Relaxed structures: Nb4AlC2As

One point defect at a time was put into Nb4AlC2As: As vacancy; Al-on-As antisite. The perfect cell has 32 atoms. Its lattice was held, and the atoms relaxed.

Nb4AlC2As (P-6m2), relaxed in PBEsol:
{"group": "P-6m2", "cell": {"a": 3.196, "c": 12.855}, "sites": [["Al", "1a", 0, 0, 0], ["As", "1d", "1/3", "2/3", 0.5], ["C", "2i", "2/3", "1/3", 0.2595], ["Nb", "2g", 0, 0, 0.3532], ["Nb", "2h", "1/3", "2/3", 0.1698]]}

A neutral As vacancy in Nb4AlC2As (P-6m2), 32-atom cell, relaxed in r2SCAN:
{"group": "P-6m2", "cell": {"a": 6.459, "c": 12.86}, "sites": [["Al", "1c", "1/3", "2/3", 0], ["Al", "3j", 0.338, 0.169, 0], ["As", "3k", 0.501, 0.0019, 0.5], ["C", "2i", "2/3", "1/3", 0.2647], ["C", "6n", 0.1659, 0.3319, 0.261], ["Nb", "2g", 0, 0, 0.1702], ["Nb", "2h", "1/3", "2/3", 0.355], ["Nb", "6n", 0.3336, 0.1668, 0.3544], ["Nb", "6n", 0.5003, 0.0006, 0.1712]]}

A neutral As vacancy in Nb4AlC2As (P-6m2), 32-atom cell, relaxed in PBEsol:
{"group": "P-6m2", "cell": {"a": 6.393, "c": 12.855}, "sites": [["Al", "1c", "1/3", "2/3", 0], ["Al", "3j", 0.337, 0.1685, 0], ["As", "3k", 0.5011, 0.0022, 0.5], ["C", "2i", "2/3", "1/3", 0.2643], ["C", "6n", 0.166, 0.332, 0.261], ["Nb", "2g", 0, 0, 0.1707], ["Nb", "2h", "1/3", "2/3", 0.3548], ["Nb", "6n", 0.334, 0.167, 0.3545], ["Nb", "6n", 0.5004, 0.0007, 0.1713]]}

A neutral Al-on-As antisite in Nb4AlC2As (P-6m2), 32-atom cell, relaxed in r2SCAN:
{"group": "P-6m2", "cell": {"a": 6.459, "c": 12.86}, "sites": [["Al", "1b", 0, 0, 0.5], ["Al", "1c", "1/3", "2/3", 0], ["Al", "3j", 0.3372, 0.1686, 0], ["As", "3k", 0.0009, 0.5005, 0.5], ["C", "2i", "2/3", "1/3", 0.2569], ["C", "6n", 0.1656, 0.3312, 0.2579], ["Nb", "2g", 0, 0, 0.1672], ["Nb", "2h", "1/3", "2/3", 0.3516], ["Nb", "6n", 0.001, 0.5005, 0.1672], ["Nb", "6n", 0.3384, 0.1692, 0.3498]]}

A neutral Al-on-As antisite in Nb4AlC2As (P-6m2), 32-atom cell, relaxed in PBEsol:
{"group": "P-6m2", "cell": {"a": 6.393, "c": 12.855}, "sites": [["Al", "1b", 0, 0, 0.5], ["Al", "1c", "1/3", "2/3", 0], ["Al", "3j", 0.3359, 0.168, 0], ["As", "3k", 0.0005, 0.5002, 0.5], ["C", "2i", "2/3", "1/3", 0.2562], ["C", "6n", 0.1659, 0.3317, 0.2576], ["Nb", "2g", 0, 0, 0.1674], ["Nb", "2h", "1/3", "2/3", 0.3513], ["Nb", "6n", 0.0009, 0.5005, 0.1671], ["Nb", "6n", 0.339, 0.1695, 0.3491]]}
